Relaxed structures: CsKMnCl4Br2

In CsKMnCl4Br2, every K atom was replaced by Na, Rb or Tl. Each began in the structure of CsKMnCl4Br2, and the atoms and the lattice relaxed within its symmetry.

CsKMnCl4Br2 (I-4m2), spin-polarized, relaxed in HSE06 (VASP):
{"group": "I-4m2", "cell": {"a": 7.374, "c": 10.216}, "sites": [["Br", "4e", 0, 0, 0.2418], ["Cl", "8g", 0.2184, 0.2184, 0], ["Cs", "2c", 0, 0.5, 0.25], ["K", "2d", 0, 0.5, 0.75], ["Mn", "2a", 0, 0, 0]]}

CsKMnCl4Br2 (I-4m2), spin-polarized, relaxed in r2SCAN (VASP):
{"group": "I-4m2", "cell": {"a": 7.272, "c": 9.998}, "sites": [["Br", "4e", 0, 0, 0.2467], ["Cl", "8g", 0.2218, 0.2218, 0], ["Cs", "2c", 0, 0.5, 0.25], ["K", "2d", 0, 0.5, 0.75], ["Mn", "2a", 0, 0, 0]]}

CsNaMnCl4Br2 (I-4m2), spin-polarized, unstable to distortion according to a learned potential, relaxed in PBEsol (GPAW):
{"group": "I-4m2", "cell": {"a": 7.066, "c": 9.837}, "sites": [["Br", "4e", 0, 0, 0.248], ["Cl", "8g", 0.2262, 0.2262, 0], ["Cs", "2c", 0, 0.5, 0.25], ["Mn", "2a", 0, 0, 0], ["Na", "2d", 0, 0.5, 0.75]]}

CsNaMnCl4Br2 (I-4m2), spin-polarized, unstable to distortion according to a learned potential, relaxed in r2SCAN (VASP):
{"group": "I-4m2", "cell": {"a": 7.171, "c": 10.003}, "sites": [["Br", "4e", 0, 0, 0.2464], ["Cl", "8g", 0.2246, 0.2246, 0], ["Cs", "2c", 0, 0.5, 0.25], ["Mn", "2a", 0, 0, 0], ["Na", "2d", 0, 0.5, 0.75]]}

CsRbMnCl4Br2 (I-4m2), spin-polarized, relaxed in PBEsol (GPAW):
{"group": "I-4m2", "cell": {"a": 7.245, "c": 9.865}, "sites": [["Br", "4e", 0, 0, 0.2476], ["Cl", "8g", 0.221, 0.221, 0], ["Cs", "2c", 0, 0.5, 0.25], ["Mn", "2a", 0, 0, 0], ["Rb", "2d", 0, 0.5, 0.75]]}

CsRbMnCl4Br2 (I-4m2), spin-polarized, relaxed in r2SCAN (VASP):
{"group": "I-4m2", "cell": {"a": 7.354, "c": 10.022}, "sites": [["Br", "4e", 0, 0, 0.2464], ["Cl", "8g", 0.2194, 0.2194, 0], ["Cs", "2c", 0, 0.5, 0.25], ["Mn", "2a", 0, 0, 0], ["Rb", "2d", 0, 0.5, 0.75]]}

CsTlMnCl4Br2 (I-4m2), spin-polarized, relaxed in PBEsol (GPAW):
{"group": "I-4m2", "cell": {"a": 7.107, "c": 9.839}, "sites": [["Br", "4e", 0, 0, 0.2479], ["Cl", "8g", 0.2249, 0.2249, 0], ["Cs", "2c", 0, 0.5, 0.25], ["Mn", "2a", 0, 0, 0], ["Tl", "2d", 0, 0.5, 0.75]]}

CsTlMnCl4Br2 (I-4m2), spin-polarized, relaxed in r2SCAN (VASP):
{"group": "I-4m2", "cell": {"a": 7.253, "c": 10.009}, "sites": [["Br", "4e", 0, 0, 0.2464], ["Cl", "8g", 0.2222, 0.2222, 0], ["Cs", "2c", 0, 0.5, 0.25], ["Mn", "2a", 0, 0, 0], ["Tl", "2d", 0, 0.5, 0.75]]}

CsRbMnCl4Br2 (I-4m2), held on the lattice of CsKMnCl4Br2, spin-polarized, relaxed in HSE06 (VASP):
{"group": "I-4m2", "cell": {"a": 7.374, "c": 10.218}, "sites": [["Br", "4e", 0, 0, 0.2416], ["Cl", "8g", 0.2183, 0.2183, 0], ["Cs", "2c", 0, 0.5, 0.25], ["Mn", "2a", 0, 0, 0], ["Rb", "2d", 0, 0.5, 0.75]]}

CsRbMnCl4Br2 (I-4m2), held on the lattice of CsKMnCl4Br2, spin-polarized, relaxed in PBEsol (GPAW):
{"group": "I-4m2", "cell": {"a": 7.172, "c": 9.838}, "sites": [["Br", "4e", 0, 0, 0.2481], ["Cl", "8g", 0.2231, 0.2231, 0], ["Cs", "2c", 0, 0.5, 0.25], ["Mn", "2a", 0, 0, 0], ["Rb", "2d", 0, 0.5, 0.75]]}

CsRbMnCl4Br2 (I-4m2), held on the lattice of CsKMnCl4Br2, spin-polarized, relaxed in r2SCAN (VASP):
{"group": "I-4m2", "cell": {"a": 7.272, "c": 9.997}, "sites": [["Br", "4e", 0, 0, 0.2467], ["Cl", "8g", 0.2217, 0.2217, 0], ["Cs", "2c", 0, 0.5, 0.25], ["Mn", "2a", 0, 0, 0], ["Rb", "2d", 0, 0.5, 0.75]]}
